Crystal record: SrMgNH (R3m)

SrMgNH was built from SrCaNH (R3m) by replacing Ca by Mg.

Method
VASP relaxed the cell in HSE06, with PBE PAW potentials (H, N, Mg, Sr_sv), a 520 eV cutoff, Gaussian smearing of 0.02 eV, 25% exact exchange screened at 0.2 1/Å, and energies, forces and stresses corrected to twice the k-points along each axis by r2SCAN's change. That geometry also served for RPA@r2SCAN (VASP). A copy was also relaxed with r2SCAN (VASP).

Computing times, on virtual CPUs of a shared Intel Xeon server
Method | k-points | One run
HSE06 (VASP) | 6×6×6 | 5.4 min on 6 CPUs
r2SCAN (VASP) | 9×9×9 | 95 s on 1 CPU
r2SCAN-L (VASP) | 9×9×9 | 91 s on 1 CPU
TPSS (VASP) | 9×9×9 | 1.8 min on 1 CPU
DSH (VASP) | 5×5×5 | 6.1 min on 1 CPU
RPA@r2SCAN (VASP) | n/a | 27 min on 8 CPUs
HSE06+BSE (VASP) | 9×9×9 | 17 min on 16 CPUs
One run is the wall time to compute the 4-atom cell from scratch, at fixed geometry with those k-points, plus any analysis of its bands, orbitals and charges, which differs between methods. One run of DSH (VASP) leaves out the run for its permittivity. Semilocal runs correct the energies, forces and stresses of HSE06 (VASP) for a coarse k-mesh, and a single run's time leaves them out. The time of a method with +BSE in its name includes its semilocal bands and screening, but not the run whose gap it borrows. The RPA's time for a cell covers about twenty starts of its program, on the primitive cell and several k-meshes, which count as one run.

A machine-learned potential finds that this structure, once disturbed, distorts and gains at least 88 meV per atom. The RPA's numerical error is about 5 meV per atom in a crystal with a clear gap and 15 in one without, or at times three times that, so it doesn't resolve smaller differences.

Structure
{"space_group": "R3m (No. 160, hexagonal axes)", "abc_angstrom": [3.498, 3.498, 17.335], "angles": [90, 90, 120], "sites": [["H", "3a", 0, 0, 0.2375], ["N", "3a", 0, 0, 0.7524], ["Mg", "3a", 0, 0, 0.4674], ["Sr", "3a", 0, 0, 0.9979]]}

Sr has 3 H at 2.59 and 3 N at 2.53 Å; Mg has 3 N at 2.19 Å.

Properties
Property | HSE06 | r2SCAN | RPA@r2SCAN
Band gap (eV) | 2.62 | 1.94 | n/a
Formation energy (eV/atom) | −0.490 | −0.616 | −0.579
Volume per atom (Å³) | 15.31 | 15.28 | n/a
Harmonic-mean electron mass (m_e) | n/a | 0.517 | n/a

In HSE06 the gap is indirect; the valence edge is mainly N p. Excitons were added by the Bethe-Salpeter equation (HSE06+BSE, in VASP), on r2SCAN bands moved rigidly to the gap of HSE06. In tests, such excitons' binding energies lay 10 to 90% above those of published calculations. The ions are held still. In a polar crystal their screening weakens the real binding, at times severalfold if it is well under 1 eV. The equation's k-mesh and limited bands can put its refractive index 5% off, or 10% near the absorption edge. HSE06's gap is often 1 to 3 eV too narrow in a wide-gap crystal, and about 1 eV in a thin film, which puts the excitons too low by as much, and an index up to 15% too high. In HSE06+BSE, the lowest direct exciton's binding energy is 0.34 eV and the mean refractive index at 589 nm is 2.74. The binding energy counts from the smallest direct gap, and that exciton is dark or weak.

Stability
At 0 K, PBEsol in the program Quantum ESPRESSO finds it unstable against strain.